Relaxed structures: In8TeSSe6

One point defect at a time was put into In8TeSSe6: S-on-Se antisite (site 4 of 6); Te-on-In antisite (site 2 of 8); In vacancy (site 4 of 8). The perfect cell has 48 atoms. Its lattice was held, and the atoms relaxed.

In8TeSSe6 (P3m1), relaxed in r2SCAN+D3(BJ):
{"group": "P3m1", "cell": {"a": 4.042, "c": 33.931}, "sites": [["In", "1a", 0, 0, 0.3415], ["In", "1a", 0, 0, 0.4239], ["In", "1a", 0, 0, 0.8313], ["In", "1a", 0, 0, 0.9134], ["In", "1c", "2/3", "1/3", 0.0801], ["In", "1c", "2/3", "1/3", 0.1619], ["In", "1c", "2/3", "1/3", 0.5823], ["In", "1c", "2/3", "1/3", 0.6645], ["S", "1c", "2/3", "1/3", 0.4551], ["Se", "1a", 0, 0, 0.0432], ["Se", "1a", 0, 0, 0.5455], ["Se", "1a", 0, 0, 0.7013], ["Se", "1c", "2/3", "1/3", 0.3045], ["Se", "1c", "2/3", "1/3", 0.7944], ["Se", "1c", "2/3", "1/3", 0.9502], ["Te", "1a", 0, 0, 0.2068]]}

In8TeSSe6 (P3m1), relaxed in rVV10:
{"group": "P3m1", "cell": {"a": 4.134, "c": 33.732}, "sites": [["In", "1a", 0, 0, 0.3405], ["In", "1a", 0, 0, 0.4249], ["In", "1a", 0, 0, 0.8303], ["In", "1a", 0, 0, 0.9144], ["In", "1c", "2/3", "1/3", 0.0793], ["In", "1c", "2/3", "1/3", 0.1631], ["In", "1c", "2/3", "1/3", 0.5812], ["In", "1c", "2/3", "1/3", 0.6654], ["S", "1c", "2/3", "1/3", 0.4565], ["Se", "1a", 0, 0, 0.0416], ["Se", "1a", 0, 0, 0.5436], ["Se", "1a", 0, 0, 0.7031], ["Se", "1c", "2/3", "1/3", 0.3026], ["Se", "1c", "2/3", "1/3", 0.7925], ["Se", "1c", "2/3", "1/3", 0.9521], ["Te", "1a", 0, 0, 0.2089]]}

A neutral S-on-Se antisite (site 4 of 6) in In8TeSSe6 (P3m1), 48-atom cell, relaxed in r2SCAN+D3(BJ):
{"group": "P31m", "cell": {"a": 7.001, "c": 33.931}, "sites": [["In", "1a", 0, 0, 0.3422], ["In", "1a", 0, 0, 0.4245], ["In", "1a", 0, 0, 0.8309], ["In", "1a", 0, 0, 0.9131], ["In", "2b", "1/3", "2/3", 0.3422], ["In", "2b", "1/3", "2/3", 0.4246], ["In", "2b", "1/3", "2/3", 0.831], ["In", "2b", "1/3", "2/3", 0.9131], ["In", "3c", 0, 0.6667, 0.0805], ["In", "3c", 0, 0.6667, 0.1623], ["In", "3c", 0, 0.6685, 0.6633], ["In", "3c", 0, 0.6729, 0.5811], ["S", "1a", 0, 0, 0.5484], ["S", "3c", 0, 0.6671, 0.4558], ["Se", "1a", 0, 0, 0.0436], ["Se", "1a", 0, 0, 0.7008], ["Se", "2b", "1/3", "2/3", 0.0436], ["Se", "2b", "1/3", "2/3", 0.5449], ["Se", "2b", "1/3", "2/3", 0.6999], ["Se", "3c", 0, 0.6665, 0.794], ["Se", "3c", 0, 0.6665, 0.3052], ["Se", "3c", 0, 0.6667, 0.95], ["Te", "1a", 0, 0, 0.2072], ["Te", "2b", "1/3", "2/3", 0.2072]]}

A neutral S-on-Se antisite (site 4 of 6) in In8TeSSe6 (P3m1), 48-atom cell, relaxed in rVV10:
{"group": "P31m", "cell": {"a": 7.16, "c": 33.732}, "sites": [["In", "1a", 0, 0, 0.3414], ["In", "1a", 0, 0, 0.4258], ["In", "1a", 0, 0, 0.8298], ["In", "1a", 0, 0, 0.914], ["In", "2b", "1/3", "2/3", 0.3413], ["In", "2b", "1/3", "2/3", 0.4257], ["In", "2b", "1/3", "2/3", 0.8298], ["In", "2b", "1/3", "2/3", 0.9141], ["In", "3c", 0, "2/3", 0.0795], ["In", "3c", 0, 0.6667, 0.1634], ["In", "3c", 0, 0.6685, 0.6643], ["In", "3c", 0, 0.6733, 0.58], ["S", "1a", 0, 0, 0.5468], ["S", "3c", 0, 0.6669, 0.4573], ["Se", "1a", 0, 0, 0.0417], ["Se", "1a", 0, 0, 0.7028], ["Se", "2b", "1/3", "2/3", 0.0417], ["Se", "2b", "1/3", "2/3", 0.5431], ["Se", "2b", "1/3", "2/3", 0.7017], ["Se", "3c", 0, 0.6666, 0.792], ["Se", "3c", 0, 0.6667, 0.9518], ["Se", "3c", 0, 0.6667, 0.3034], ["Te", "1a", 0, 0, 0.2092], ["Te", "2b", "1/3", "2/3", 0.2092]]}

A neutral Te-on-In antisite (site 2 of 8) in In8TeSSe6 (P3m1), 48-atom cell, relaxed in r2SCAN+D3(BJ):
48
Lattice="6.0631 -3.5006 0 0 -7.0011 0 0 0 -33.9308" pbc="T T T"
Se 4.042 -7 -32.454
Se 2.02 -3.501 -32.454
Se 0.002 -0.001 -32.437
In 2.028 -5.831 -31.195
In 0 -2.341 -31.195
In 4.037 -2.331 -31.2
In 2.028 -5.831 -28.419
In 0.001 -2.342 -28.419
In 4.038 -2.331 -28.425
Te 4.043 -7.005 -26.889
Te 2.025 -3.5 -26.889
Te 0 0 -26.914
Se 1.959 -5.86 -23.6
Se 6.054 -5.768 -23.6
Se 4.141 -2.391 -23.547
In 4.032 -6.999 -22.408
In 2.014 -3.493 -22.408
In 0.059 -0.034 -22.18
In 3.914 -7.048 -19.676
In 1.998 -3.367 -19.676
Te 0.362 -0.209 -19.219
S 5.94 -6.182 -18.513
S 2.261 -5.554 -18.513
S 3.706 -2.14 -18.423
Se 6.046 -3.491 -15.458
Se 4.019 -6.983 -15.424
Se 1.994 -3.489 -15.424
In 1.993 -5.824 -14.183
In 6.04 -5.816 -14.183
In 4.024 -2.323 -14.199
In 1.995 -5.829 -11.396
In 6.046 -5.815 -11.396
In 4.034 -2.329 -11.408
Se 4.025 -6.995 -10.154
Se 2.007 -3.489 -10.154
Se 6.043 -3.489 -10.131
Se 2.017 -5.832 -6.978
Se 6.059 -5.833 -6.978
Se 4.037 -2.331 -6.978
In 4.038 -6.999 -5.727
In 2.017 -3.498 -5.727
In 6.059 -3.498 -5.728
In 4.039 -7 -2.938
In 2.018 -3.499 -2.938
In 6.06 -3.499 -2.94
Se 2.018 -5.833 -1.686
Se 6.06 -5.832 -1.686
Se 4.04 -2.333 -1.686

A neutral Te-on-In antisite (site 2 of 8) in In8TeSSe6 (P3m1), 48-atom cell, relaxed in rVV10:
48
Lattice="6.2009 -3.5801 0 0 -7.1601 0 0 0 -33.7322" pbc="T T T"
Se 4.135 -7.159 -32.329
Se 2.067 -3.582 -32.329
Se 0.004 -0.002 -32.315
In 4.131 -2.385 -31.053
In 2.074 -5.965 -31.046
In 0.001 -2.394 -31.046
In 2.072 -5.964 -28.218
In 0 -2.393 -28.218
In 4.131 -2.385 -28.227
Te 4.134 -7.166 -26.672
Te 2.072 -3.578 -26.672
Te 6.199 -3.579 -26.692
Se 1.986 -5.977 -23.527
Se 6.169 -5.892 -23.527
Se 4.197 -2.423 -23.483
In 4.099 -7.143 -22.305
In 2.035 -3.559 -22.305
In 0.025 -0.015 -22.086
In 4.008 -7.203 -19.518
In 2.042 -3.45 -19.518
Te 0.392 -0.227 -19.09
S 6.078 -6.318 -18.336
S 2.309 -5.685 -18.336
S 3.827 -2.21 -18.283
Se 4.112 -7.148 -15.393
Se 2.045 -3.568 -15.393
Se 6.186 -3.572 -15.421
In 2.045 -5.956 -14.132
In 6.18 -5.953 -14.132
In 4.117 -2.377 -14.144
In 2.047 -5.963 -11.294
In 6.187 -5.952 -11.294
In 4.13 -2.384 -11.303
Se 4.12 -7.156 -10.028
Se 2.056 -3.571 -10.028
Se 6.187 -3.572 -10.008
Se 2.066 -5.966 -7
Se 6.2 -5.967 -7
Se 4.133 -2.386 -7
In 4.133 -7.16 -5.727
In 2.066 -3.58 -5.727
In 6.2 -3.58 -5.728
In 4.135 -7.161 -2.888
In 2.068 -3.581 -2.888
In 0.001 -0.001 -2.889
Se 2.068 -5.968 -1.614
Se 0.001 -2.387 -1.614
Se 4.136 -2.388 -1.614

A neutral In vacancy (site 4 of 8) in In8TeSSe6 (P3m1), 48-atom cell, spin-polarized, relaxed in r2SCAN+D3(BJ):
47
Lattice="6.0631 -3.5006 0 0 -7.0011 0 0 0 -33.9308" pbc="T T T"
Se 4.006 -6.88 -32.198
Se 0.306 -6.822 -32.204
Se 2.105 -3.587 -32.199
In 4.173 -9.3 -31.168
In 0.093 -2.233 -31.167
In 2.133 -5.766 -30.538
In 5.668 -5.776 -28.428
In 3.895 -2.702 -28.428
Te 3.173 -7.055 -27.944
Te 1.54 -4.223 -27.945
Te 5.774 -3.667 -26.67
Se 2.015 -5.839 -23.659
Se 6.049 -5.864 -23.624
Se 4.01 -2.333 -23.623
In 4.014 -7.005 -22.364
In 2.004 -3.524 -22.364
In 6.054 -3.507 -22.403
In 4.03 -7.001 -19.568
In 2.015 -3.512 -19.568
In 6.06 -3.503 -19.597
S 2.006 -5.844 -18.5
S 6.057 -5.832 -18.517
S 4.042 -2.341 -18.517
Se 0.033 -6.98 -15.352
Se 4.076 -6.98 -15.353
Se 2.054 -3.478 -15.353
In 4.075 -9.313 -14.099
In 2.054 -5.812 -14.1
In 0.033 -2.312 -14.099
In 4.082 -9.308 -11.306
In 2.062 -5.808 -11.307
In 0.04 -2.308 -11.306
Se 0.041 -6.974 -10.051
Se 4.082 -6.974 -10.051
Se 2.061 -3.475 -10.051
Se 4.137 -9.273 -6.792
Se 2.119 -5.772 -6.775
Se 0.096 -2.274 -6.792
In 0.09 -6.943 -5.533
In 4.144 -6.943 -5.528
In 2.117 -3.432 -5.528
In 0.099 -6.938 -2.741
In 4.149 -6.938 -2.734
In 2.123 -3.43 -2.734
Se 4.147 -9.271 -1.474
Se 2.122 -5.77 -1.498
Se 0.102 -2.265 -1.474

A neutral In vacancy (site 4 of 8) in In8TeSSe6 (P3m1), 48-atom cell, spin-polarized, relaxed in rVV10:
47
Lattice="6.2009 -3.5801 0 0 -7.1601 0 0 0 -33.7322" pbc="T T T"
Se 4.04 -7.05 -32.028
Se 0.283 -6.995 -32.019
Se 2.113 -3.712 -32.028
In 4.221 -9.532 -30.992
In 0.054 -2.315 -30.991
In 2.15 -5.916 -30.282
In 5.822 -5.947 -28.191
In 3.963 -2.724 -28.192
Te 3.284 -7.199 -27.576
Te 1.61 -4.297 -27.578
Te 5.995 -3.7 -26.504
Se 2.063 -5.971 -23.623
Se 6.186 -5.995 -23.598
Se 4.104 -2.389 -23.598
In 4.109 -7.17 -22.31
In 2.048 -3.601 -22.31
In 6.191 -3.588 -22.34
In 4.125 -7.162 -19.457
In 2.063 -3.59 -19.457
In 6.197 -3.584 -19.48
S 2.053 -5.977 -18.377
S 6.196 -5.965 -18.389
S 4.135 -2.394 -18.389
Se 0.034 -7.138 -15.342
Se 4.169 -7.138 -15.342
Se 2.101 -3.557 -15.342
In 4.169 -9.524 -14.066
In 2.101 -5.944 -14.067
In 0.035 -2.364 -14.066
In 4.176 -9.519 -11.217
In 2.11 -5.938 -11.218
In 0.042 -2.359 -11.217
Se 0.043 -7.132 -9.938
Se 4.176 -7.132 -9.937
Se 2.11 -3.552 -9.937
Se 4.235 -9.478 -6.814
Se 2.172 -5.897 -6.798
Se 0.103 -2.32 -6.814
In 0.098 -7.095 -5.531
In 4.243 -7.096 -5.525
In 2.17 -3.505 -5.524
In 0.105 -7.091 -2.684
In 4.245 -7.09 -2.674
In 2.175 -3.506 -2.674
Se 4.245 -9.478 -1.39
Se 2.173 -5.897 -1.412
Se 0.108 -2.311 -1.39
